Relaxed structures: BaIn2O4

In BaIn2O4, one In atom in 8 (site 1 of 2) was replaced by Tl or Pb. All runs used one cell of 28 atoms, in which the atoms and the lattice relaxed.

BaIn2O4 (P21/m), relaxed in r2SCAN+SOC:
{"group": "P2_1/m", "cell": {"a": 6.379, "b": 4.352, "c": 8.089, "beta": 101.2}, "sites": [["Ba", "2e", 0.2314, 0.25, 0.4267], ["In", "2e", 0.1558, 0.75, 0.1116], ["In", "2e", 0.3457, 0.25, 0.8684], ["O", "2e", 0.0396, 0.25, 0.6946], ["O", "2e", 0.1454, 0.25, 0.0703], ["O", "2e", 0.3624, 0.75, 0.9307], ["O", "2e", 0.4407, 0.75, 0.3104]]}

Tl substituting for In (site 1 of 2) in BaIn2O4 (P21/m), 1 in 8, relaxed in r2SCAN:
28
Lattice="-6.4087 4.3737 0.0221 6.4087 4.3737 -0.0221 1.5661 -4.3737 -7.9523" pbc="T T T"
O -0.821 -1.093 -7.377
O 2.383 -1.093 -7.378
O 5.548 -1.093 -7.395
O 2.333 3.28 -7.368
In 2.384 1.102 -7.064
In -4.025 1.085 -7.042
In -0.851 1.094 -6.892
In 5.558 1.093 -6.914
O -2.505 1.083 -5.474
O 0.837 1.088 -5.52
O 3.903 1.104 -5.496
O 0.837 5.473 -5.52
Ba 2.385 -1.093 -4.598
Ba 2.375 3.28 -4.553
Ba -0.815 1.089 -3.395
Ba -0.815 5.471 -3.395
O 0.655 -1.093 -2.484
O -2.251 3.28 -2.526
O 4.057 3.28 -2.468
O 0.746 3.28 -2.417
Tl -3.984 3.28 -1.097
In 2.421 3.28 -1.037
In -0.802 3.28 -0.881
In 5.562 3.28 -0.898
O -0.822 1.093 -0.555
O -0.822 5.467 -0.555
O 2.432 5.422 -0.527
O -3.977 5.512 -0.505

Tl substituting for In (site 1 of 2) in BaIn2O4 (P21/m), 1 in 8, relaxed in PBEsol:
28
Lattice="-6.3864 4.3748 0.0198 6.3864 4.3748 -0.0198 1.5581 -4.3748 -7.8881" pbc="T T T"
O -0.823 -1.094 -7.313
O 2.375 -1.094 -7.312
O 5.524 -1.094 -7.331
O 2.325 3.281 -7.303
In -4.013 1.086 -6.979
In 2.373 1.101 -6.999
In -0.851 1.095 -6.825
In 5.536 1.093 -6.845
O -2.503 1.083 -5.401
O 0.834 1.088 -5.447
O 3.883 1.104 -5.421
O 0.834 5.474 -5.447
Ba 2.376 -1.094 -4.56
Ba 2.367 3.281 -4.518
Ba -0.815 1.09 -3.366
Ba -0.815 5.472 -3.366
O 0.651 -1.094 -2.493
O -2.241 3.281 -2.537
O 4.047 3.281 -2.478
O 0.741 3.281 -2.426
Tl -3.97 3.281 -1.098
In 2.413 3.281 -1.04
In -0.8 3.281 -0.883
In 5.544 3.281 -0.898
O -0.821 1.094 -0.557
O -0.821 5.468 -0.557
O 2.426 5.425 -0.527
O -3.961 5.512 -0.507

Tl substituting for In (site 1 of 2) in BaIn2O4 (P21/m), 1 in 8, relaxed in r2SCAN+SOC:
28
Lattice="-6.4072 4.3731 0.0221 6.4072 4.3731 -0.0221 1.5658 -4.3731 -7.9505" pbc="T T T"
O -0.822 -1.093 -7.376
O 2.383 -1.093 -7.376
O 5.546 -1.093 -7.394
O 2.333 3.28 -7.366
In 2.384 1.102 -7.063
In -4.023 1.084 -7.041
In -0.851 1.093 -6.89
In 5.556 1.093 -6.912
O -2.505 1.082 -5.472
O 0.837 1.087 -5.519
O 3.902 1.104 -5.495
O 0.837 5.473 -5.519
Ba 2.384 -1.093 -4.596
Ba 2.375 3.28 -4.552
Ba -0.815 1.089 -3.394
Ba -0.815 5.47 -3.394
O 0.656 -1.093 -2.482
O -2.251 3.28 -2.525
O 4.057 3.28 -2.467
O 0.745 3.28 -2.416
Tl -3.982 3.28 -1.1
In 2.42 3.28 -1.037
In -0.802 3.28 -0.88
In 5.561 3.28 -0.897
O -0.822 1.093 -0.555
O -0.822 5.466 -0.555
O 2.431 5.422 -0.528
O -3.976 5.51 -0.506

Pb substituting for In (site 1 of 2) in BaIn2O4 (P21/m), 1 in 8, relaxed in r2SCAN:
28
Lattice="-6.4437 4.3739 0.0192 6.4437 4.3739 -0.0192 1.5709 -4.3739 -7.99" pbc="T T T"
O -0.81 -1.093 -7.411
O 2.388 -1.093 -7.403
O 5.582 -1.093 -7.425
O 2.328 3.28 -7.409
In -4.058 1.083 -7.069
In 2.385 1.104 -7.088
In -0.851 1.101 -6.912
In 5.593 1.086 -6.931
O -2.526 1.077 -5.508
O 0.841 1.092 -5.545
O 3.918 1.11 -5.528
O 0.841 5.469 -5.545
Ba 2.394 -1.093 -4.637
Ba 2.387 3.28 -4.559
Ba -0.824 1.087 -3.424
Ba -0.824 5.474 -3.424
O 0.578 -1.093 -2.553
O -2.198 3.28 -2.58
O 4.056 3.28 -2.465
O 0.766 3.28 -2.413
Pb -3.999 3.28 -1.119
In 2.434 3.28 -1.028
In -0.786 3.28 -0.889
In 5.576 3.28 -0.91
O -0.825 1.094 -0.55
O 2.447 5.414 -0.502
O -3.996 5.521 -0.483
O -0.825 5.467 -0.55

Pb substituting for In (site 1 of 2) in BaIn2O4 (P21/m), 1 in 8, relaxed in PBEsol:
28
Lattice="-6.4183 4.3739 0.0171 6.4183 4.3739 -0.0171 1.5624 -4.3739 -7.9268" pbc="T T T"
O 5.555 -1.093 -7.363
O -0.812 -1.093 -7.347
O 2.379 -1.093 -7.34
O 2.32 3.28 -7.344
In -4.045 1.085 -7.006
In 2.373 1.102 -7.023
In 5.568 1.084 -6.863
In -0.85 1.103 -6.846
O 0.838 1.092 -5.472
O 3.897 1.108 -5.453
O 0.838 5.469 -5.472
O -2.522 1.079 -5.436
Ba 2.384 -1.093 -4.599
Ba 2.377 3.28 -4.526
Ba -0.822 1.087 -3.395
Ba -0.822 5.474 -3.395
O 0.584 -1.093 -2.558
O -2.197 3.28 -2.586
O 4.047 3.28 -2.478
O 0.757 3.28 -2.425
Pb -3.984 3.28 -1.114
In 2.425 3.28 -1.034
In -0.785 3.28 -0.891
In 5.556 3.28 -0.911
O -0.824 1.093 -0.552
O -0.824 5.467 -0.552
O 2.44 5.417 -0.505
O -3.978 5.517 -0.488

Pb substituting for In (site 1 of 2) in BaIn2O4 (P21/m), 1 in 8, relaxed in r2SCAN+SOC:
28
Lattice="-6.4423 4.3732 0.0188 6.4423 4.3732 -0.0188 1.5701 -4.3732 -7.9879" pbc="T T T"
O -0.812 -1.093 -7.41
O 2.388 -1.093 -7.401
O 5.58 -1.093 -7.423
O 2.327 3.28 -7.406
In -4.058 1.083 -7.067
In 2.385 1.104 -7.086
In -0.852 1.101 -6.91
In 5.591 1.086 -6.929
O -2.526 1.077 -5.507
O 0.84 1.091 -5.544
O 3.917 1.109 -5.526
O 0.84 5.469 -5.544
Ba 2.393 -1.093 -4.633
Ba 2.386 3.28 -4.558
Ba -0.823 1.087 -3.423
Ba -0.823 5.473 -3.423
O 0.577 -1.093 -2.553
O -2.198 3.28 -2.578
O 4.055 3.28 -2.465
O 0.766 3.28 -2.412
Pb -3.997 3.28 -1.121
In 2.434 3.28 -1.029
In -0.786 3.28 -0.888
In 5.576 3.28 -0.909
O -0.825 1.094 -0.549
O 2.447 5.415 -0.502
O -3.995 5.518 -0.483
O -0.825 5.466 -0.549
